Relaxed structures: Hf3Zr2N5

Films of Hf3Zr2N5 with (010) faces were cut to different thicknesses. Each has the bulk's composition, and bare surfaces. The in-plane lattice was held at the bulk's, and all atoms relaxed.

The (010) surface of Hf3Zr2N5 (Immm), 4.5 Å film, relaxed in r2SCAN (VASP):
20
Lattice="16.0844 0 0 0 3.2076 0 0 0 15.2572" pbc="T T F"
N 8.042 0 6.343
N 1.592 0 6.497
N 4.738 0 6.512
N 11.347 0 6.512
N 14.493 0 6.497
Zr 6.441 1.604 6.485
Zr 9.644 1.604 6.485
Hf 3.168 1.604 6.595
Hf 12.917 1.604 6.595
Hf 0 1.604 6.684
Hf 8.042 0 8.573
Hf 4.875 0 8.663
Hf 11.21 0 8.663
N 3.304 1.604 8.745
N 12.78 1.604 8.745
Zr 1.602 0 8.772
Zr 14.483 0 8.772
N 6.451 1.604 8.76
N 9.634 1.604 8.76
N 0 1.604 8.915

The (010) surface of Hf3Zr2N5 (Immm), 4.5 Å film, relaxed in PBEsol (VASP):
20
Lattice="15.9915 0 0 0 3.1899 0 0 0 15.2572" pbc="T T F"
N 7.996 0 6.409
N 1.58 0 6.499
N 4.726 0 6.487
N 11.266 0 6.487
N 14.412 0 6.499
Zr 6.388 1.595 6.511
Zr 9.604 1.595 6.511
Hf 3.163 1.595 6.602
Hf 12.828 1.595 6.602
Hf 0 1.595 6.657
Hf 7.996 0 8.6
Zr 1.608 0 8.746
Hf 4.833 0 8.655
Hf 11.159 0 8.655
Zr 14.383 0 8.746
N 0 1.595 8.848
N 3.27 1.595 8.77
N 6.416 1.595 8.758
N 9.576 1.595 8.758
N 12.721 1.595 8.77

The (010) surface of Hf3Zr2N5 (Immm), 6.8 Å film, relaxed in r2SCAN (VASP):
30
Lattice="16.0844 0 0 0 3.2076 0 0 0 17.5144" pbc="T T F"
N 1.596 0 6.37
N 4.753 0 6.422
N 8.042 0 6.409
N 11.331 0 6.422
N 14.489 0 6.37
Hf 0 1.604 6.631
Hf 3.194 1.604 6.631
Zr 6.424 1.604 6.598
Zr 9.661 1.604 6.598
Hf 12.891 1.604 6.631
Zr 1.61 0 8.757
Hf 4.848 0 8.757
Hf 8.042 0 8.757
Hf 11.236 0 8.757
Zr 14.475 0 8.757
N 0 1.604 8.757
N 3.278 1.604 8.757
N 6.44 1.604 8.757
N 9.644 1.604 8.757
N 12.806 1.604 8.757
Hf 0 1.604 10.884
Hf 3.194 1.604 10.884
Zr 6.424 1.604 10.917
Zr 9.661 1.604 10.917
Hf 12.891 1.604 10.884
N 1.596 0 11.145
N 4.753 0 11.092
N 8.042 0 11.105
N 11.331 0 11.092
N 14.489 0 11.145

The (010) surface of Hf3Zr2N5 (Immm), 6.8 Å film, relaxed in PBEsol (VASP):
30
Lattice="15.9915 0 0 0 3.1899 0 0 0 17.5144" pbc="T T F"
N 1.588 0 6.389
N 4.736 0 6.431
N 7.996 0 6.423
N 11.255 0 6.431
N 14.403 0 6.389
Hf 0 1.595 6.639
Hf 3.177 1.595 6.64
Zr 6.387 1.595 6.613
Zr 9.604 1.595 6.613
Hf 12.814 1.595 6.64
Zr 1.6 0 8.757
Hf 4.815 0 8.757
Hf 7.996 0 8.757
Hf 11.176 0 8.757
Zr 14.391 0 8.757
N 0 1.595 8.757
N 3.247 1.595 8.757
N 6.401 1.595 8.757
N 9.59 1.595 8.757
N 12.745 1.595 8.757
Hf 0 1.595 10.875
Hf 3.177 1.595 10.875
Zr 6.387 1.595 10.901
Zr 9.604 1.595 10.901
Hf 12.814 1.595 10.875
N 1.588 0 11.126
N 4.736 0 11.083
N 7.996 0 11.091
N 11.255 0 11.083
N 14.403 0 11.126

The (010) surface of Hf3Zr2N5 (Immm), 9.0 Å film, relaxed in r2SCAN (VASP):
40
Lattice="16.0844 0 0 0 3.2076 0 0 0 19.7716" pbc="T T F"
N 8.042 0 6.41
N 1.589 0 6.462
N 4.739 0 6.464
N 11.345 0 6.464
N 14.496 0 6.462
Zr 6.425 1.604 6.505
Zr 9.66 1.604 6.505
Hf 3.19 1.604 6.619
Hf 12.894 1.604 6.619
Hf 0 1.604 6.656
N 6.447 1.604 8.621
N 9.638 1.604 8.621
Hf 8.042 0 8.747
N 0 1.604 8.748
N 3.286 1.604 8.705
N 12.799 1.604 8.705
Zr 1.621 0 8.842
Hf 4.859 0 8.788
Hf 11.225 0 8.788
Zr 14.463 0 8.842
Zr 6.421 1.604 10.93
Zr 9.664 1.604 10.93
N 8.042 0 11.023
Hf 0 1.604 11.025
Hf 3.183 1.604 10.984
Hf 12.902 1.604 10.984
N 4.756 0 11.067
N 11.328 0 11.067
N 1.595 0 11.15
N 14.489 0 11.15
Hf 8.042 0 13.115
Hf 4.852 0 13.153
Hf 11.232 0 13.153
Zr 1.618 0 13.266
Zr 14.467 0 13.266
N 3.303 1.604 13.308
N 6.453 1.604 13.31
N 9.631 1.604 13.31
N 12.781 1.604 13.308
N 0 1.604 13.362

The (010) surface of Hf3Zr2N5 (Immm), 9.0 Å film, relaxed in PBEsol (VASP):
40
Lattice="15.9915 0 0 0 3.1899 0 0 0 19.7716" pbc="T T F"
N 7.996 0 6.431
N 1.583 0 6.46
N 4.725 0 6.472
N 11.266 0 6.472
N 14.409 0 6.46
Hf 3.175 1.595 6.636
Zr 6.388 1.595 6.556
Zr 9.603 1.595 6.556
Hf 12.817 1.595 6.636
Hf 0 1.595 6.657
N 3.253 1.595 8.734
N 6.403 1.595 8.68
N 9.588 1.595 8.68
N 12.738 1.595 8.734
Zr 1.604 0 8.817
Hf 4.82 0 8.784
Hf 7.996 0 8.751
Hf 11.171 0 8.784
Zr 14.387 0 8.817
N 0 1.595 8.762
N 4.742 0 11.038
N 7.996 0 11.009
N 11.249 0 11.038
Hf 0 1.595 11.021
Hf 3.175 1.595 10.988
Zr 6.392 1.595 10.955
Zr 9.6 1.595 10.955
Hf 12.816 1.595 10.988
N 1.592 0 11.092
N 14.399 0 11.092
Hf 4.821 0 13.136
Hf 7.996 0 13.115
Hf 11.17 0 13.136
Zr 1.607 0 13.216
Zr 14.384 0 13.216
N 0 1.595 13.34
N 3.271 1.595 13.299
N 6.413 1.595 13.311
N 9.578 1.595 13.311
N 12.721 1.595 13.299
